Relaxed structures: Sn4As3

One point defect at a time was put into Sn4As3: As vacancy (site 1 of 2); Sn vacancy (6-fold site); Sn interstitial. The perfect cell has 28 atoms. Its lattice was held, and the atoms relaxed.

Sn4As3 (R-3m), relaxed in r2SCAN:
{"group": "R-3m", "cell": {"a": 4.11, "c": 36.419}, "sites": [["As", "3b", 0, 0, 0.5], ["As", "6c", 0, 0, 0.0699], ["Sn", "6c", 0, 0, 0.2105], ["Sn", "6c", 0, 0, 0.3649]]}

A neutral As vacancy (site 1 of 2) in Sn4As3 (R-3m), 28-atom cell, relaxed in r2SCAN:
{"group": "R3m", "cell": {"a": 8.221, "c": 36.419}, "sites": [["As", "3a", 0, 0, 0.0693], ["As", "3a", 0, 0, 0.5023], ["As", "9b", 0.001, 0.5005, 0.9302], ["As", "9b", 0.0039, 0.5019, 0.0696], ["As", "9b", 0.1674, 0.3347, 0.8333], ["Sn", "3a", 0, 0, 0.2114], ["Sn", "3a", 0, 0, 0.3621], ["Sn", "3a", 0, 0, 0.6354], ["Sn", "3a", 0, 0, 0.7902], ["Sn", "9b", 0.0024, 0.5012, 0.2115], ["Sn", "9b", 0.004, 0.502, 0.365], ["Sn", "9b", 0.0056, 0.5028, 0.7893], ["Sn", "9b", 0.0099, 0.5049, 0.6345]]}

A neutral As vacancy (site 1 of 2) in Sn4As3 (R-3m), 28-atom cell, relaxed in PBEsol:
{"group": "R3m", "cell": {"a": 8.165, "c": 35.841}, "sites": [["As", "3a", 0, 0, 0.0705], ["As", "3a", 0, 0, 0.5023], ["As", "9b", 0.0002, 0.5001, 0.5002], ["As", "9b", 0.0017, 0.5008, 0.9299], ["As", "9b", 0.0072, 0.5036, 0.07], ["Sn", "3a", 0, 0, 0.2118], ["Sn", "3a", 0, 0, 0.3593], ["Sn", "3a", 0, 0, 0.6364], ["Sn", "3a", 0, 0, 0.7885], ["Sn", "9b", 0.0001, 0.5001, 0.2133], ["Sn", "9b", 0.0012, 0.5006, 0.7895], ["Sn", "9b", 0.0022, 0.5011, 0.3646], ["Sn", "9b", 0.0309, 0.5155, 0.633]]}

A neutral Sn vacancy (6-fold site) in Sn4As3 (R-3m), 28-atom cell, relaxed in r2SCAN:
{"group": "R3m", "cell": {"a": 8.221, "c": 36.419}, "sites": [["As", "3a", 0, 0, 0.0697], ["As", "3a", 0, 0, 0.4998], ["As", "3a", 0, 0, 0.9288], ["As", "9b", 0.0077, 0.5038, 0.4983], ["As", "9b", 0.1675, 0.3351, 0.4026], ["As", "9b", 0.1697, 0.3394, 0.2633], ["Sn", "3a", 0, 0, 0.3653], ["Sn", "3a", 0, 0, 0.6348], ["Sn", "3a", 0, 0, 0.7927], ["Sn", "9b", 0.0008, 0.5004, 0.3646], ["Sn", "9b", 0.0008, 0.5004, 0.2115], ["Sn", "9b", 0.0049, 0.5024, 0.7914], ["Sn", "9b", 0.1679, 0.3359, 0.9674]]}

A neutral Sn vacancy (6-fold site) in Sn4As3 (R-3m), 28-atom cell, relaxed in PBEsol:
{"group": "R3m", "cell": {"a": 8.165, "c": 35.841}, "sites": [["As", "3a", 0, 0, 0.0706], ["As", "3a", 0, 0, 0.4998], ["As", "3a", 0, 0, 0.9285], ["As", "9b", 0.004, 0.502, 0.4988], ["As", "9b", 0.1677, 0.3355, 0.4036], ["As", "9b", 0.1692, 0.3384, 0.2627], ["Sn", "3a", 0, 0, 0.3649], ["Sn", "3a", 0, 0, 0.6349], ["Sn", "3a", 0, 0, 0.7928], ["Sn", "9b", 0, 0.5, 0.3639], ["Sn", "9b", 0.0003, 0.5001, 0.2116], ["Sn", "9b", 0.0035, 0.5017, 0.7903], ["Sn", "9b", 0.168, 0.336, 0.9681]]}

A neutral Sn interstitial in Sn4As3 (R-3m), 28-atom cell, relaxed in r2SCAN:
{"group": "R3m", "cell": {"a": 8.221, "c": 36.419}, "sites": [["As", "3a", 0, 0, 0.4761], ["As", "3a", 0, 0, 0.5685], ["As", "3a", 0, 0, 0.9919], ["As", "9b", 0.169, 0.338, 0.907], ["As", "9b", 0.1698, 0.3396, 0.3325], ["As", "9b", 0.1701, 0.3402, 0.7612], ["Sn", "3a", 0, 0, 0.1356], ["Sn", "3a", 0, 0, 0.2899], ["Sn", "3a", 0, 0, 0.4062], ["Sn", "3a", 0, 0, 0.71], ["Sn", "3a", 0, 0, 0.8686], ["Sn", "9b", 0.0177, 0.5088, 0.8654], ["Sn", "9b", 0.0198, 0.5099, 0.2855], ["Sn", "9b", 0.0259, 0.5129, 0.705], ["Sn", "9b", 0.1898, 0.3795, 0.4709]]}

A neutral Sn interstitial in Sn4As3 (R-3m), 28-atom cell, relaxed in PBEsol:
{"group": "R3m", "cell": {"a": 8.165, "c": 35.841}, "sites": [["As", "3a", 0, 0, 0.479], ["As", "3a", 0, 0, 0.567], ["As", "3a", 0, 0, 0.9896], ["As", "9b", 0.1699, 0.3397, 0.9078], ["As", "9b", 0.1699, 0.3399, 0.3331], ["As", "9b", 0.1705, 0.3409, 0.76], ["Sn", "3a", 0, 0, 0.1356], ["Sn", "3a", 0, 0, 0.2906], ["Sn", "3a", 0, 0, 0.407], ["Sn", "3a", 0, 0, 0.7114], ["Sn", "3a", 0, 0, 0.8695], ["Sn", "9b", 0.0206, 0.5103, 0.8641], ["Sn", "9b", 0.024, 0.512, 0.2851], ["Sn", "9b", 0.0305, 0.5153, 0.7053], ["Sn", "9b", 0.1908, 0.3817, 0.4711]]}
